Computed properties of Zn2Al2SiGeO8F2 (C2)

This crystal was derived from CaAlSiO4F (C2/c) by replacing 50% of the Si by Ge in an ordered pattern, then replacing Ca by Zn.

We optimised the atoms and lattice with plane-wave HSE06 in our DFT code, keeping the symmetry. We then ran rev-vdW-DF2+U (VASP; U = 7.5 eV on Zn d) on the result. For comparison we relaxed it with r2SCAN (our DFT code).

Computing times, on virtual CPUs of a shared AMD EPYC server
Method | k-points | One run
HSE06 (our DFT code) | 3×3×3 | 85 s on 1 CPU
r2SCAN (our DFT code) | 5×5×4 | 93 s on 1 CPU
rev-vdW-DF2+U (VASP) | 5×5×4 | not given
TPSS (VASP) | 5×5×4 | not given
MS1 (VASP) | 5×5×4 | not given
DD-PBE0 (our DFT code) | 3×3×2 | 64 s on 1 CPU
HSE06+BSE (VASP) | 5×5×4 | not given
One run is the wall time to compute the 16-atom cell from scratch, at fixed geometry with those k-points, plus any analysis of its bands, orbitals and charges, which differs between methods. One run of DD-PBE0 (our DFT code) leaves out the run for its permittivity. Semilocal runs correct the energies, forces and stresses of HSE06 (our DFT code) for a coarse k-mesh, and a single run's time leaves them out. The time of a method with +BSE in its name includes its semilocal bands and screening, but not the run whose gap it borrows.

A machine-learned potential finds that this structure, once disturbed, distorts and gains at least 17 meV per atom. The HSE06 k-mesh is coarse, which can put its gap about 0.05 eV off.

Monoclinic, C2 (No. 5), with a = 5.913 Å, b = 8.612 Å, c = 7.081 Å, β = 114.1°
O 4c (0.356, 0.687, 0.104), 4c (0.347, 0.318, 0.614), 4c (0.185, 0.420, 0.172), 4c (0.316, 0.072, 0.315)
F 2b (0, 0.076, 1/2), 2a (0, 0.920, 0)
Al 4c (0.001, 0.001, 0.755)
Ge 2b (0, 0.704, 1/2)
Si 2a (0, 0.299, 0)
Zn 2b (0, 0.373, 1/2), 2a (0, 0.633, 0)

Property | HSE06 | r2SCAN | rev-vdW-DF2+U
Band gap (eV) | 5.19 | 4.03 | 3.46
Formation energy (eV/atom) | −2.484 | −2.609 | n/a
Volume per atom (Å³) | 10.28 | 10.20 | n/a
Harmonic-mean electron mass (m_e) | n/a | 0.394 | 0.384
Harmonic-mean hole mass (m_e) | n/a | 3.03 | 2.79

In HSE06 the gap is direct. The hybrid DD-PBE0 in our DFT code disagrees on the band gap, giving 6.70 eV. Excitons were added by the Bethe-Salpeter equation (HSE06+BSE, in VASP), on PBEsol bands moved rigidly to the gap of HSE06. The equation's k-mesh and limited bands can put its refractive index 5% off, or 10% near the absorption edge. HSE06's gap is often 1 to 3 eV too narrow in a wide-gap crystal, and about 1 eV in a thin film, which puts the excitons too low by as much, and an index up to 15% too high. In HSE06+BSE, the mean refractive index at 589 nm is 1.84.

At 0 K, HSE06 finds a vibration that is very soft or unstable.